Relaxed structures: Ti

Films of Ti with (0001) faces were cut to different thicknesses. Each has the bulk's composition, and bare surfaces. The in-plane lattice was held at the bulk's, and all atoms relaxed.

The (0001) surface of Ti (P63/mmc), 7.0 Å film, relaxed in PBE (ABINIT):
3
Lattice="2.9408 0 0 -1.4704 2.5468 0 0 0 17.6426" pbc="T T F"
Ti 0 1.698 6.601
Ti 1.47 0.849 8.821
Ti 0 1.698 11.041

The (0001) surface of Ti (P63/mmc), 7.0 Å film, relaxed in PBEsol (GPAW):
3
Lattice="2.8987 0 0 -1.4493 2.5103 0 0 0 17.6426" pbc="T T F"
Ti 0 1.674 6.617
Ti 1.449 0.837 8.821
Ti 0 1.674 11.025

The (0001) surface of Ti (P63/mmc), 7.0 Å film, relaxed in r2SCAN (VASP):
3
Lattice="2.9365 0 0 -1.4682 2.5431 0 0 0 17.6426" pbc="T T F"
Ti 0 1.695 6.603
Ti 1.468 0.848 8.821
Ti 0 1.695 11.039

The (0001) surface of Ti (P63/mmc), 11.6 Å film, relaxed in PBE (ABINIT):
5
Lattice="2.9408 0 0 -1.4704 2.5468 0 0 0 22.2853" pbc="T T F"
Ti 0 1.698 6.601
Ti 1.47 0.849 8.759
Ti 0 1.698 11.143
Ti 1.47 0.849 13.526
Ti 0 1.698 15.684

The (0001) surface of Ti (P63/mmc), 11.6 Å film, relaxed in PBEsol (GPAW):
5
Lattice="2.8987 0 0 -1.4493 2.5103 0 0 0 22.2853" pbc="T T F"
Ti 0 1.674 6.65
Ti 1.449 0.837 8.79
Ti 0 1.674 11.143
Ti 1.449 0.837 13.496
Ti 0 1.674 15.635

The (0001) surface of Ti (P63/mmc), 11.6 Å film, relaxed in r2SCAN (VASP):
5
Lattice="2.9365 0 0 -1.4682 2.5431 0 0 0 22.2853" pbc="T T F"
Ti 0 1.695 6.614
Ti 1.468 0.848 8.768
Ti 0 1.695 11.143
Ti 1.468 0.848 13.517
Ti 0 1.695 15.671

The (0001) surface of Ti (P63/mmc), 16.2 Å film, relaxed in PBE (ABINIT):
7
Lattice="2.9408 0 0 -1.4704 2.5468 0 0 0 26.9279" pbc="T T F"
Ti 0 1.698 6.59
Ti 1.47 0.849 8.753
Ti 0 1.698 11.153
Ti 1.47 0.849 13.464
Ti 0 1.698 15.775
Ti 1.47 0.849 18.175
Ti 0 1.698 20.338

The (0001) surface of Ti (P63/mmc), 16.2 Å film, relaxed in PBEsol (GPAW):
7
Lattice="2.8987 0 0 -1.4493 2.5103 0 0 0 26.9279" pbc="T T F"
Ti 0 1.674 6.669
Ti 1.449 0.837 8.812
Ti 0 1.674 11.176
Ti 1.449 0.837 13.464
Ti 0 1.674 15.752
Ti 1.449 0.837 18.116
Ti 0 1.674 20.259

The (0001) surface of Ti (P63/mmc), 16.2 Å film, relaxed in r2SCAN (VASP):
7
Lattice="2.9365 0 0 -1.4682 2.5431 0 0 0 26.9279" pbc="T T F"
Ti 0 1.695 6.615
Ti 1.468 0.848 8.771
Ti 0 1.695 11.17
Ti 1.468 0.848 13.464
Ti 0 1.695 15.758
Ti 1.468 0.848 18.157
Ti 0 1.695 20.313

The (0001) surface of Ti (P63/mmc), 20.9 Å film, relaxed in PBE (ABINIT):
9
Lattice="2.9408 0 0 -1.4704 2.5468 0 0 0 31.5706" pbc="T T F"
Ti 0 1.698 6.58
Ti 1.47 0.849 8.743
Ti 0 1.698 11.143
Ti 1.47 0.849 13.453
Ti 0 1.698 15.785
Ti 1.47 0.849 18.118
Ti 0 1.698 20.428
Ti 1.47 0.849 22.828
Ti 0 1.698 24.99

The (0001) surface of Ti (P63/mmc), 20.9 Å film, relaxed in PBEsol (GPAW):
9
Lattice="2.8987 0 0 -1.4493 2.5103 0 0 0 31.5706" pbc="T T F"
Ti 0 1.674 6.69
Ti 1.449 0.837 8.833
Ti 0 1.674 11.196
Ti 1.449 0.837 13.482
Ti 0 1.674 15.785
Ti 1.449 0.837 18.089
Ti 0 1.674 20.375
Ti 1.449 0.837 22.737
Ti 0 1.674 24.881

The (0001) surface of Ti (P63/mmc), 20.9 Å film, relaxed in r2SCAN (VASP):
9
Lattice="2.9365 0 0 -1.4682 2.5431 0 0 0 31.5706" pbc="T T F"
Ti 0 1.695 6.595
Ti 1.468 0.848 8.754
Ti 0 1.695 11.153
Ti 1.468 0.848 13.451
Ti 0 1.695 15.785
Ti 1.468 0.848 18.119
Ti 0 1.695 20.417
Ti 1.468 0.848 22.816
Ti 0 1.695 24.975
